Crystal record: Ru6PtPd (Fm-3m)

Ru6PtPd was derived from Fe6PtPd (Fm-3m; itself made from Fe3Pd by substitution) by replacing Fe by Ru.

Method
We optimised the atoms and lattice with plane-wave PBEsol in Quantum ESPRESSO, keeping the symmetry. We then ran the hybrid HSE06 (VASP) on the result. For comparison we relaxed it with the machine-learned potential PET-OMat-S and r2SCAN (GPAW).

Computing times, on virtual CPUs of a shared Intel Xeon server
Method | k-points | One run
PBEsol (Quantum ESPRESSO) | 8×8×8 | 80 s on 4 CPUs
v2-sregTM (VASP) | 8×8×8 | not given
r2SCAN (GPAW) | 8×8×8 | not given
HSE06 (VASP) | 6×6×6 | not given
PET-OMat-S | n/a | under 1 s on 1 CPU
PBEsol+DMFT (w2dynamics) | 14×14×14 | not given
One run is the wall time to compute the 8-atom cell from scratch, at fixed geometry with those k-points, plus any analysis of its bands, orbitals and charges, which differs between methods. HSE06 (VASP) takes its exact exchange from every second k-point along each axis. DMFT's k-points and times are for primitive cells, which can have fewer atoms, and one run covers its bands and all the iterations of its loop.

HSE06 tends to make a metal's bands too wide and its moments too large, so a GGA is often nearer to measurement. The density of states is a broadened average over interpolated bands, and can be 20% or more from the value at the Fermi level itself.

Properties
Formation energy (eV/atom): PBEsol gives 0.142, PET-OMat-S gives 0.163, r2SCAN gives 0.155
Volume per atom (Å³): PBEsol gives 13.64, PET-OMat-S gives 14.12, r2SCAN gives 13.94
Bulk modulus (GPa): PET-OMat-S gives 274
Density of states at E_F (states/eV per atom): PBEsol gives 1.06, HSE06 gives 0.77, r2SCAN gives 1.07

It has no band gap in PBEsol, and the states at the Fermi level are mainly Ru d. It has none in HSE06 either. Dynamical mean-field theory (PBEsol+DMFT in w2dynamics; U = 5.1 eV and J = 0.7 eV on Pd d; U = 4.7 eV and J = 0.62 eV on Ru d) describes the paramagnet at 600 K. Such results depend on U and J. The paramagnet is a Fermi liquid. It has a mass enhancement of 1.2 and no large unscreened d moment.

Stability
At 0 K, PET-OMat-S finds no imaginary vibration in a supercell of 64 atoms. In PBEsol it is unstable against its elements.

Structure
Cubic, Fm-3m (No. 225), with a = 7.585 Å
Ru 24d (0, 1/4, 1/4)
Pd 4a (0, 0, 0)
Pt 4b (0, 0, 1/2)